Sc6PtTe2 (P-62m)

The starting structure is a calculated one from the Alexandria database (agm002184191).

Method
Our DFT code relaxed the cell in r2SCAN, with our DFT code's soft PAW datasets, plane waves to 500 eV, Gaussian smearing of 0.1 eV. That geometry also served for the hybrid HSE06 (our DFT code). A copy was also relaxed with PBEsol (our DFT code) and the machine-learned potential PET-MAD-S 1.6.

Computing times, on virtual CPUs of a shared AMD EPYC server
Method | k-points | One run
r2SCAN (our DFT code) | 5×5×8 | 70 s on 1 CPU
r2SCAN (VASP) | 5×5×8 | not given
PBEsol (our DFT code) | 5×5×8 | 49 s on 1 CPU
r2SCAN+SOC (our DFT code) | 5×5×8 | 1.7 min on 2 CPUs
mTASK (VASP) | 5×5×8 | not given
HSE06 (our DFT code) | 5×5×8 | 2.2 min on 6 CPUs
HSE12 (our DFT code) | 5×5×8 | 2.3 min on 6 CPUs
PET-MAD-S 1.6 | n/a | under 1 s on 1 CPU
One run is the wall time to compute the 9-atom cell from scratch, at fixed geometry with those k-points, plus any analysis of its bands, orbitals and charges, which differs between methods.

HSE06 tends to make a metal's bands too wide and its moments too large, so a GGA is often nearer to measurement. The density of states is a broadened average over interpolated bands, and can be 20% or more from the value at the Fermi level itself.

Properties
Property | r2SCAN | HSE06 | PBEsol | PET-MAD-S 1.6
Formation energy (eV/atom) | −0.981 | n/a | −0.919 | −0.985
Volume per atom (Å³) | 22.22 | n/a | 21.46 | 22.20
Bulk modulus (GPa) | n/a | n/a | 83 | 73
Density of states at E_F (states/eV per atom) | 1.12 | 0.84 | 1.21 | n/a
Shear modulus (GPa) | n/a | n/a | 31 | 36
Debye temperature from elasticity (K) | n/a | n/a | 271 | 291
Highest phonon at Γ (cm⁻¹) | n/a | n/a | 258 | 254

It has no band gap in r2SCAN, and the states at the Fermi level are mainly Sc d. It has none in HSE06 or HSE12 either.

Stability
At 0 K, PBEsol finds no imaginary vibration at the zone centre, though PET-MAD-S 1.6 finds a vibration that is very soft or unstable.

Structure
The crystal is hexagonal (P-62m). Its primitive cell in fractional coordinates:
a, b, c = 7.792, 7.792, 3.804 Å; α, β, γ = 90°, 90°, 120°
Sc 0 0.6081 0
Sc 0.6081 0 0
Sc 0.3919 0.3919 0
Sc 0 0.2453 0.5
Sc 0.2453 0 0.5
Sc 0.7547 0.7547 0.5
Te 0.6667 0.3333 0.5
Te 0.3333 0.6667 0.5
Pt 0 0 0